Crystal record: Y2CuZnAs2O2 (P-4m2)

The starting structure is a calculated one from the Open Quantum Materials Database.

How was it computed?
The geometry is from r2SCAN (500 eV cutoff) under symmetry constraints. Values from PBEsol and the machine-learned potential MACE-MPA-0 follow a separate relaxation.

Computing times, on virtual CPUs of a shared AMD EPYC server
Method | k-points | One run
r2SCAN | 10×10×4 | 75 s on 1 CPU
PBEsol | 10×10×4 | 57 s on 1 CPU
r2SCAN+D3(BJ) | 10×10×4 | 2.5 min on 2 CPUs
HSE06 | 8×8×3 | 88 s on 4 CPUs
MACE-MPA-0 | n/a | under 1 s on 1 CPU
One run is the wall time to compute the 8-atom cell from scratch, at fixed geometry with those k-points, plus any analysis of its bands, orbitals and charges, which differs between methods.

The density of states is a broadened average over interpolated bands, and can be 20% or more from the value at the Fermi level itself. The k-mesh alone can make changes of about 3% in the density of states, so its trend here is hardly resolved.

Where are the atoms?
The crystal is tetragonal, P-4m2 (No. 115), with a = 3.864 Å, c = 9.002 Å. Its sites are O 1c (1/2, 1/2, 1/2), 1d (0, 0, 1/2); Cu 1a (0, 0, 0); Zn 1b (1/2, 1/2, 0); As 2g (1/2, 0, 0.176); Y 2g (0, 1/2, 0.376).

What does the calculation predict?
Property | r2SCAN | PBEsol | MACE-MPA-0
Formation energy (eV/atom) | −1.986 | −1.825 | −1.833
Volume per atom (Å³) | 16.80 | 16.31 | 16.72
Bulk modulus (GPa) | n/a | 85 | 94
Density of states at E_F (states/eV per atom) | 0.18 | 0.19 | n/a
Shear modulus (GPa) | n/a | 42 | 37
Debye temperature from elasticity (K) | n/a | 340 | 324
Highest phonon at Γ (cm⁻¹) | 533 | 530 | 468

It has no band gap in r2SCAN. It has none in HSE06 either.

What is known of its stability?
At 0 K, r2SCAN finds no imaginary vibration at the zone centre.